Computed properties of LiAsH6 (R-3)

This crystal was modelled from LiAsF6 (R-3) by replacing F by H.

Structure relaxed by r2SCAN in the program VASP. Also run on that structure: SCAN (GPAW). Relaxed separately: PBEsol (VASP) and the machine-learned potential PET-MAD-S 1.6+D3(BJ).

Computing times, on virtual CPUs of a shared Intel Xeon server
Method | k-points | One run
r2SCAN (VASP) | 6×6×6 | not given
PBEsol (VASP) | 6×6×6 | not given
SCAN (GPAW) | 6×6×6 | 73 s on 2 CPUs
PET-MAD-S 1.6+D3(BJ) | n/a | under 1 s on 1 CPU
One run is the wall time to compute the 8-atom cell from scratch, at fixed geometry with those k-points, plus any analysis of its bands, orbitals and charges, which differs between methods.

data_LiAsH6
_symmetry_space_group_name_H-M 'R-3'
_symmetry_Int_Tables_number 148
_cell_length_a 4.409
_cell_length_b 4.409
_cell_length_c 12.252
_cell_angle_alpha 90
_cell_angle_beta 90
_cell_angle_gamma 120
loop_
_atom_site_label
_atom_site_fract_x
_atom_site_fract_y
_atom_site_fract_z
Li1 0 0 0.5
H1 0.3012 0.0058 0.0753
As1 0 0 0

Li has 6 H at 1.93 Å; As has 6 H at 1.61 Å.

At 0 K, PBEsol finds no imaginary vibration at the zone centre. In r2SCAN it is unstable against its elements.

Property | Method and value
Band gap (eV) | r2SCAN gives 0.91, PBEsol gives 0.00, SCAN gives 0.78
Formation energy (eV/atom) | r2SCAN gives 0.254, PBEsol gives 0.247, PET-MAD-S 1.6+D3(BJ) gives 0.310
Volume per atom (Å³) | r2SCAN gives 8.59, PBEsol gives 8.07, PET-MAD-S 1.6+D3(BJ) gives 8.79
Bulk modulus (GPa) | PBEsol gives 22, PET-MAD-S 1.6+D3(BJ) gives 14
Harmonic-mean electron mass (m_e) | r2SCAN gives 0.397
Harmonic-mean hole mass (m_e) | r2SCAN gives 1.94
Shear modulus (GPa) | PBEsol gives 12, PET-MAD-S 1.6+D3(BJ) gives 12

In r2SCAN the valence edge is mainly H s; the conduction edge is mainly As s.